Relaxed structures: Sn2PbSSeTe

In Sn2PbSSeTe, every Sn atom was replaced by Ge or Cd. Each began in the structure of Sn2PbSSeTe, and the atoms and the lattice relaxed within its symmetry.

Sn2PbSSeTe (I4mm), relaxed in LDA (GPAW):
{"group": "I4mm", "cell": {"a": 4.238, "c": 17.978}, "sites": [["Pb", "2a", 0, 0, 0.3393], ["S", "2a", 0, 0, 0.829], ["Se", "2a", 0, 0, 0.5015], ["Sn", "2a", 0, 0, 0.6762], ["Sn", "2a", 0, 0, 0.993], ["Te", "2a", 0, 0, 0.161]]}

Sn2PbSSeTe (I4mm), relaxed in GAM (VASP):
{"group": "I4mm", "cell": {"a": 4.477, "c": 19.922}, "sites": [["Pb", "2a", 0, 0, 0.3428], ["S", "2a", 0, 0, 0.8217], ["Se", "2a", 0, 0, 0.4871], ["Sn", "2a", 0, 0, 0.0038], ["Sn", "2a", 0, 0, 0.6891], ["Te", "2a", 0, 0, 0.1555]]}

Sn2PbSSeTe (I4mm), relaxed in revTPSS (VASP):
{"group": "I4mm", "cell": {"a": 4.309, "c": 18.314}, "sites": [["Pb", "2a", 0, 0, 0.3395], ["S", "2a", 0, 0, 0.8286], ["Se", "2a", 0, 0, 0.5015], ["Sn", "2a", 0, 0, 0.6767], ["Sn", "2a", 0, 0, 0.9931], ["Te", "2a", 0, 0, 0.1606]]}

Sn2PbSSeTe (I4mm), relaxed in r2SCANh+SOC (our DFT code):
{"group": "I4mm", "cell": {"a": 4.33, "c": 18.72}, "sites": [["Pb", "2a", 0, 0, 0.3417], ["S", "2a", 0, 0, 0.8244], ["Se", "2a", 0, 0, 0.4941], ["Sn", "2a", 0, 0, 0.6835], ["Sn", "2a", 0, 0, 0.9987], ["Te", "2a", 0, 0, 0.1576]]}

PbGe2SSeTe (I4mm), unstable to distortion according to a learned potential, relaxed in PBEsol (our DFT code):
{"group": "I4mm", "cell": {"a": 4.096, "c": 17.797}, "sites": [["Ge", "2a", 0, 0, 0.0045], ["Ge", "2a", 0, 0, 0.6769], ["Pb", "2a", 0, 0, 0.3422], ["S", "2a", 0, 0, 0.8149], ["Se", "2a", 0, 0, 0.5042], ["Te", "2a", 0, 0, 0.1574]]}

PbGe2SSeTe (I4mm), unstable to distortion according to a learned potential, relaxed in GAM (VASP):
{"group": "I4mm", "cell": {"a": 4.297, "c": 19.272}, "sites": [["Ge", "2a", 0, 0, 0.0117], ["Ge", "2a", 0, 0, 0.6867], ["Pb", "2a", 0, 0, 0.3432], ["S", "2a", 0, 0, 0.8112], ["Se", "2a", 0, 0, 0.4926], ["Te", "2a", 0, 0, 0.1546]]}

PbGe2SSeTe (I4mm), unstable to distortion according to a learned potential, relaxed in revTPSS (VASP):
{"group": "I4mm", "cell": {"a": 4.126, "c": 17.916}, "sites": [["Ge", "2a", 0, 0, 0.0047], ["Ge", "2a", 0, 0, 0.6763], ["Pb", "2a", 0, 0, 0.3422], ["S", "2a", 0, 0, 0.8146], ["Se", "2a", 0, 0, 0.5048], ["Te", "2a", 0, 0, 0.1574]]}

PbGe2SSeTe (I4mm), unstable to distortion according to a learned potential, relaxed in r2SCANh+SOC (our DFT code):
{"group": "I4mm", "cell": {"a": 4.146, "c": 18.18}, "sites": [["Ge", "2a", 0, 0, 0.0076], ["Ge", "2a", 0, 0, 0.6809], ["Pb", "2a", 0, 0, 0.3433], ["S", "2a", 0, 0, 0.8127], ["Se", "2a", 0, 0, 0.4993], ["Te", "2a", 0, 0, 0.1562]]}

Cd2PbSSeTe (I4mm), unstable to distortion according to a learned potential, relaxed in PBEsol (our DFT code):
{"group": "I4mm", "cell": {"a": 4.134, "c": 17.517}, "sites": [["Cd", "2a", 0, 0, 0.6739], ["Cd", "2a", 0, 0, 0.99], ["Pb", "2a", 0, 0, 0.3392], ["S", "2a", 0, 0, 0.8358], ["Se", "2a", 0, 0, 0.5038], ["Te", "2a", 0, 0, 0.1573]]}

Cd2PbSSeTe (I4mm), unstable to distortion according to a learned potential, relaxed in LDA (GPAW):
{"group": "I4mm", "cell": {"a": 4.082, "c": 17.31}, "sites": [["Cd", "2a", 0, 0, 0.6734], ["Cd", "2a", 0, 0, 0.9904], ["Pb", "2a", 0, 0, 0.3391], ["S", "2a", 0, 0, 0.836], ["Se", "2a", 0, 0, 0.5036], ["Te", "2a", 0, 0, 0.1575]]}

Cd2PbSSeTe (I4mm), unstable to distortion according to a learned potential, relaxed in revTPSS (VASP):
{"group": "I4mm", "cell": {"a": 4.17, "c": 17.634}, "sites": [["Cd", "2a", 0, 0, 0.6739], ["Cd", "2a", 0, 0, 0.9899], ["Pb", "2a", 0, 0, 0.3393], ["S", "2a", 0, 0, 0.8355], ["Se", "2a", 0, 0, 0.5044], ["Te", "2a", 0, 0, 0.1571]]}

PbGe2SSeTe (I4mm), held on the lattice of Sn2PbSSeTe, relaxed in r2SCAN (our DFT code):
{"group": "I4mm", "cell": {"a": 4.336, "c": 18.685}, "sites": [["Ge", "2a", 0, 0, 0.0102], ["Ge", "2a", 0, 0, 0.6839], ["Pb", "2a", 0, 0, 0.3428], ["S", "2a", 0, 0, 0.8119], ["Se", "2a", 0, 0, 0.4954], ["Te", "2a", 0, 0, 0.1558]]}

PbGe2SSeTe (I4mm), held on the lattice of Sn2PbSSeTe, relaxed in PBEsol (our DFT code):
{"group": "I4mm", "cell": {"a": 4.279, "c": 18.212}, "sites": [["Ge", "2a", 0, 0, 0.0071], ["Ge", "2a", 0, 0, 0.6809], ["Pb", "2a", 0, 0, 0.3419], ["S", "2a", 0, 0, 0.8142], ["Se", "2a", 0, 0, 0.4991], ["Te", "2a", 0, 0, 0.1568]]}

PbGe2SSeTe (I4mm), held on the lattice of Sn2PbSSeTe, relaxed in GAM (VASP):
{"group": "I4mm", "cell": {"a": 4.476, "c": 19.907}, "sites": [["Ge", "2a", 0, 0, 0.0148], ["Ge", "2a", 0, 0, 0.6902], ["Pb", "2a", 0, 0, 0.3449], ["S", "2a", 0, 0, 0.809], ["Se", "2a", 0, 0, 0.4882], ["Te", "2a", 0, 0, 0.1528]]}

PbGe2SSeTe (I4mm), held on the lattice of Sn2PbSSeTe, relaxed in revTPSS (VASP):
{"group": "I4mm", "cell": {"a": 4.304, "c": 18.325}, "sites": [["Ge", "2a", 0, 0, 0.0073], ["Ge", "2a", 0, 0, 0.6805], ["Pb", "2a", 0, 0, 0.3418], ["S", "2a", 0, 0, 0.8141], ["Se", "2a", 0, 0, 0.4995], ["Te", "2a", 0, 0, 0.1567]]}
